Y8FeSb3Te2Se2 (C2/m)

Y8FeSb3Te2Se2 was derived from Y8GaSb3Te4 (R-3m) by replacing Ga by Fe, then replacing 50% of the Te by Se in an ordered pattern.

How was it computed?
r2SCAN: meta-GGA DFT (VASP), gave the structure
PBEsol: plane-wave DFT (VASP), relaxed for itself
SevenNet-l3i5: machine-learned potential, relaxed for itself

Computing times, on virtual CPUs of a shared Intel Xeon server
Method | k-points | One run
r2SCAN (VASP) | 5×5×5 | not given
r2SCAN (GPAW) | 5×5×5 | 33 min on 8 CPUs
PBEsol (VASP) | 5×5×5 | not given
SevenNet-l3i5 | n/a | under 1 s on 1 CPU
One run is the wall time to compute the 16-atom cell from scratch, at fixed geometry with those k-points, plus any analysis of its bands, orbitals and charges, which differs between methods.

The properties listed below are for a state with no moment on Fe. The density of states is a broadened average over interpolated bands, and can be 20% or more from the value at the Fermi level itself.

What does the calculation predict?
Method | Formation energy (eV/atom) | Volume per atom (Å³) | Bulk modulus (GPa) | Density of states within 0.4 eV of E_F (states/eV per atom)
r2SCAN | −1.339 | 27.67 | n/a | 0.50
PBEsol | −1.195 | 26.42 | n/a | 0.54
SevenNet-l3i5 | −1.210 | 28.24 | 54 | n/a

It has no band gap in r2SCAN.

What is known of its stability?
At 0 K, SevenNet-l3i5 finds no imaginary vibration at the zone centre. Its r2SCAN energy of mixing from Y8FeSb3Te4 and Y8FeSb3Se4 in the R-3m structure is −10 meV/atom.

Where are the atoms?
data_Y8FeSb3Te2Se2
_symmetry_space_group_name_H-M 'C2/m'
_symmetry_Int_Tables_number 12
_cell_length_a 14.782
_cell_length_b 8.495
_cell_length_c 8.604
_cell_angle_alpha 90
_cell_angle_beta 124.97
_cell_angle_gamma 90
loop_
_atom_site_label
_atom_site_fract_x
_atom_site_fract_y
_atom_site_fract_z
Fe1 0 0 0
Y1 0.7463 0 0.2497
Y2 0.2292 0 0.2365
Y3 0.0035 0.2244 0.2246
Sb1 0.25 0.25 0
Sb2 0 0.5 0
Te1 0 0.5 0.5
Se1 0.25 0.25 0.5
Te2 0 0 0.5